Relaxed structures: HfZrB4

In HfZrB4, every Zr atom was replaced by Y or Lu. Each began in the structure of HfZrB4, and the atoms and the lattice relaxed within its symmetry.

HfZrB4 (Pmmm), relaxed in r2SCAN (VASP):
{"group": "Pmmm", "cell": {"a": 3.15, "b": 3.515, "c": 5.459}, "sites": [["B", "2r", 0, 0.5, 0.3316], ["B", "2t", 0.5, 0.5, 0.1651], ["Hf", "1a", 0, 0, 0], ["Zr", "1d", 0.5, 0, 0.5]]}

HfZrB4 (Pmmm), relaxed in PBEsol (VASP):
{"group": "Pmmm", "cell": {"a": 3.14, "b": 3.479, "c": 5.442}, "sites": [["B", "2r", 0, 0.5, 0.3318], ["B", "2t", 0.5, 0.5, 0.1653], ["Hf", "1a", 0, 0, 0], ["Zr", "1d", 0.5, 0, 0.5]]}

HfZrB4 (Pmmm), relaxed in LDA (GPAW):
{"group": "Pmmm", "cell": {"a": 3.115, "b": 3.456, "c": 5.399}, "sites": [["B", "2r", 0, 0.5, 0.3321], ["B", "2t", 0.5, 0.5, 0.1656], ["Hf", "1a", 0, 0, 0], ["Zr", "1d", 0.5, 0, 0.5]]}

HfYB4 (Pmmm), relaxed in PBEsol (VASP):
{"group": "Pmmm", "cell": {"a": 3.192, "b": 3.61, "c": 5.578}, "sites": [["B", "2r", 0, 0.5, 0.3219], ["B", "2t", 0.5, 0.5, 0.16], ["Hf", "1a", 0, 0, 0], ["Y", "1d", 0.5, 0, 0.5]]}

HfYB4 (Pmmm), relaxed in LDA (GPAW):
{"group": "Pmmm", "cell": {"a": 3.166, "b": 3.587, "c": 5.533}, "sites": [["B", "2r", 0, 0.5, 0.322], ["B", "2t", 0.5, 0.5, 0.16], ["Hf", "1a", 0, 0, 0], ["Y", "1d", 0.5, 0, 0.5]]}

HfLuB4 (Pmmm), relaxed in PBEsol (VASP):
{"group": "Pmmm", "cell": {"a": 3.165, "b": 3.536, "c": 5.499}, "sites": [["B", "2r", 0, 0.5, 0.3284], ["B", "2t", 0.5, 0.5, 0.163], ["Hf", "1a", 0, 0, 0], ["Lu", "1d", 0.5, 0, 0.5]]}

HfLuB4 (Pmmm), relaxed in LDA (GPAW):
{"group": "Pmmm", "cell": {"a": 3.139, "b": 3.51, "c": 5.452}, "sites": [["B", "2r", 0, 0.5, 0.3289], ["B", "2t", 0.5, 0.5, 0.1633], ["Hf", "1a", 0, 0, 0], ["Lu", "1d", 0.5, 0, 0.5]]}

HfLuB4 (Pmmm), held on the lattice of HfZrB4, relaxed in r2SCAN (VASP):
{"group": "Pmmm", "cell": {"a": 3.15, "b": 3.515, "c": 5.459}, "sites": [["B", "2r", 0, 0.5, 0.3281], ["B", "2t", 0.5, 0.5, 0.1628], ["Hf", "1a", 0, 0, 0], ["Lu", "1d", 0.5, 0, 0.5]]}

HfLuB4 (Pmmm), held on the lattice of HfZrB4, relaxed in PBEsol (VASP):
{"group": "Pmmm", "cell": {"a": 3.14, "b": 3.479, "c": 5.442}, "sites": [["B", "2r", 0, 0.5, 0.3289], ["B", "2t", 0.5, 0.5, 0.1632], ["Hf", "1a", 0, 0, 0], ["Lu", "1d", 0.5, 0, 0.5]]}

HfLuB4 (Pmmm), held on the lattice of HfZrB4, relaxed in LDA (GPAW):
{"group": "Pmmm", "cell": {"a": 3.115, "b": 3.456, "c": 5.399}, "sites": [["B", "2r", 0, 0.5, 0.3293], ["B", "2t", 0.5, 0.5, 0.1635], ["Hf", "1a", 0, 0, 0], ["Lu", "1d", 0.5, 0, 0.5]]}
